Relaxed structures: In5CN4

Biaxial strain was applied to In5CN4 in the (110) plane. Positive strain is tensile. Indices refer to the conventional cell of the ordered crystal (I4/m). On the cubic axes of the simpler crystal in which C and N aren't told apart, (110) is of the type {210}. The atoms and the rest of the lattice relaxed, so that the only stress is the imposed one.

In5CN4 (I4/m), relaxed in r2SCAN (VASP):
{"group": "I4/m", "cell": {"a": 7.422, "c": 4.685}, "sites": [["C", "2b", 0, 0, 0.5], ["In", "2a", 0, 0, 0], ["In", "8h", 0.101, 0.6997, 0.5], ["N", "8h", 0.0972, 0.6968, 0]]}

In5CN4 (I4/m), relaxed in PBEsol (Quantum ESPRESSO):
{"group": "I4/m", "cell": {"a": 7.381, "c": 4.66}, "sites": [["C", "2b", 0, 0, 0.5], ["In", "2a", 0, 0, 0], ["In", "8h", 0.1011, 0.3002, 0.5], ["N", "8h", 0.097, 0.3034, 0]]}

In5CN4 (I4/m), +0.75% biaxial strain in the (110) plane, relaxed in r2SCAN (VASP):
{"group": "C2/m", "cell": {"a": 10.433, "b": 4.721, "c": 7.417, "beta": 134.53}, "sites": [["C", "2b", 0, 0.5, 0], ["In", "2a", 0, 0, 0], ["In", "4i", 0.1009, 0.5, 0.8003], ["In", "4i", 0.1999, 0, 0.5988], ["N", "4i", 0.0971, 0, 0.7939], ["N", "4i", 0.1969, 0.5, 0.5997]]}

In5CN4 (I4/m), +0.75% biaxial strain in the (110) plane, relaxed in PBEsol (Quantum ESPRESSO):
{"group": "C2/m", "cell": {"a": 10.378, "b": 4.695, "c": 7.379, "beta": 134.55}, "sites": [["C", "2b", 0, 0.5, 0], ["In", "2a", 0, 0, 0], ["In", "4i", 0.101, 0.5, 0.8005], ["In", "4i", 0.2, 0, 0.5988], ["N", "4i", 0.0969, 0, 0.7935], ["N", "4i", 0.1967, 0.5, 0.5997]]}

In5CN4 (I4/m), +1.5% biaxial strain in the (110) plane, relaxed in r2SCAN (VASP):
{"group": "C2/m", "cell": {"a": 10.374, "b": 4.756, "c": 7.412, "beta": 134.06}, "sites": [["C", "2b", 0, 0.5, 0], ["In", "2a", 0, 0, 0], ["In", "4i", 0.1007, 0.5, 0.7998], ["In", "4i", 0.2001, 0, 0.5989], ["N", "4i", 0.097, 0, 0.7937], ["N", "4i", 0.197, 0.5, 0.5998]]}

In5CN4 (I4/m), +1.5% biaxial strain in the (110) plane, relaxed in PBEsol (Quantum ESPRESSO):
{"group": "C2/m", "cell": {"a": 10.319, "b": 4.73, "c": 7.376, "beta": 134.09}, "sites": [["C", "2b", 0, 0.5, 0], ["In", "2a", 0, 0, 0], ["In", "4i", 0.1008, 0.5, 0.8], ["In", "4i", 0.2001, 0, 0.5989], ["N", "4i", 0.0968, 0, 0.7933], ["N", "4i", 0.1968, 0.5, 0.5997]]}

In5CN4 (I4/m), +2.25% biaxial strain in the (110) plane, relaxed in r2SCAN (VASP):
{"group": "C2/m", "cell": {"a": 10.317, "b": 4.791, "c": 7.407, "beta": 133.58}, "sites": [["C", "2b", 0, 0.5, 0], ["In", "2a", 0, 0, 0], ["In", "4i", 0.1004, 0.5, 0.7993], ["In", "4i", 0.2003, 0, 0.599], ["N", "4i", 0.0969, 0, 0.7935], ["N", "4i", 0.1971, 0.5, 0.5999]]}

In5CN4 (I4/m), +2.25% biaxial strain in the (110) plane, relaxed in PBEsol (Quantum ESPRESSO):
{"group": "C2/m", "cell": {"a": 10.264, "b": 4.765, "c": 7.372, "beta": 133.62}, "sites": [["C", "2b", 0, 0.5, 0], ["In", "2a", 0, 0, 0], ["In", "4i", 0.1005, 0.5, 0.7995], ["In", "4i", 0.2003, 0, 0.599], ["N", "4i", 0.0966, 0, 0.793], ["N", "4i", 0.1969, 0.5, 0.5998]]}

In5CN4 (I4/m), +2.25% biaxial strain in the (110) plane, other dimensions held, relaxed in r2SCAN (VASP):
{"group": "C2/m", "cell": {"a": 10.496, "b": 4.791, "c": 7.506, "beta": 134.36}, "sites": [["C", "2b", 0, 0.5, 0], ["In", "2a", 0, 0, 0], ["In", "4i", 0.1005, 0.5, 0.7994], ["In", "4i", 0.1998, 0, 0.5988], ["N", "4i", 0.0969, 0, 0.7935], ["N", "4i", 0.197, 0.5, 0.6]]}

In5CN4 (I4/m), +2.25% biaxial strain in the (110) plane, other dimensions held, relaxed in PBEsol (Quantum ESPRESSO):
{"group": "C2/m", "cell": {"a": 10.439, "b": 4.765, "c": 7.465, "beta": 134.36}, "sites": [["C", "2b", 0, 0.5, 0], ["In", "2a", 0, 0, 0], ["In", "4i", 0.1005, 0.5, 0.7996], ["In", "4i", 0.1998, 0, 0.5988], ["N", "4i", 0.0966, 0, 0.793], ["N", "4i", 0.1968, 0.5, 0.6]]}
